Relaxed structures: Zr

In pure Zr, one Zr atom in 36 was replaced by Nb or Hf. All runs used one cell of 36 atoms, in which the atoms and the lattice relaxed.

Zr (P63/mmc), relaxed in LDA (VASP):
{"group": "P6_3/mmc", "cell": {"a": 3.155, "c": 5.073}, "sites": [["Zr", "2c", "1/3", "2/3", 0.25]]}

Nb substituting for Zr in Zr (P63/mmc), 1 in 36, relaxed in LDA (VASP):
{"group": "P-6m2", "cell": {"a": 9.433, "c": 10.149}, "sites": [["Nb", "1a", 0, 0, 0], ["Zr", "1b", 0, 0, 0.5], ["Zr", "1c", "1/3", "2/3", 0], ["Zr", "1d", "1/3", "2/3", 0.5], ["Zr", "1e", "2/3", "1/3", 0], ["Zr", "1f", "2/3", "1/3", 0.5], ["Zr", "6l", 0.3302, 0.0013, 0], ["Zr", "6m", 0.0007, 0.334, 0.5], ["Zr", "6n", 0.1093, 0.2186, 0.2479], ["Zr", "6n", 0.1117, 0.5558, 0.2487], ["Zr", "6n", 0.4451, 0.2226, 0.2504]]}

Hf substituting for Zr in Zr (P63/mmc), 1 in 36, relaxed in LDA (VASP):
{"group": "P-6m2", "cell": {"a": 9.464, "c": 10.138}, "sites": [["Hf", "1a", 0, 0, 0], ["Zr", "1b", 0, 0, 0.5], ["Zr", "1c", "1/3", "2/3", 0], ["Zr", "1d", "1/3", "2/3", 0.5], ["Zr", "1e", "2/3", "1/3", 0], ["Zr", "1f", "2/3", "1/3", 0.5], ["Zr", "6l", 0.3325, 0.0003, 0], ["Zr", "6m", 0.0002, "1/3", 0.5], ["Zr", "6n", 0.1107, 0.2215, 0.249], ["Zr", "6n", 0.111, 0.5555, 0.2498], ["Zr", "6n", 0.4448, 0.2224, 0.2502]]}

Hf substituting for Zr in Zr (P63/mmc), 1 in 36, relaxed in rSCAN (VASP):
{"group": "P-6m2", "cell": {"a": 9.718, "c": 10.285}, "sites": [["Hf", "1a", 0, 0, 0], ["Zr", "1b", 0, 0, 0.5], ["Zr", "1c", "1/3", "2/3", 0], ["Zr", "1d", "1/3", "2/3", 0.5], ["Zr", "1e", "2/3", "1/3", 0], ["Zr", "1f", "2/3", "1/3", 0.5], ["Zr", "6l", 0.3324, 0.0003, 0], ["Zr", "6m", 0.0002, 0.3333, 0.5], ["Zr", "6n", 0.1106, 0.2212, 0.249], ["Zr", "6n", 0.111, 0.5555, 0.2498], ["Zr", "6n", 0.4448, 0.2224, 0.2502]]}
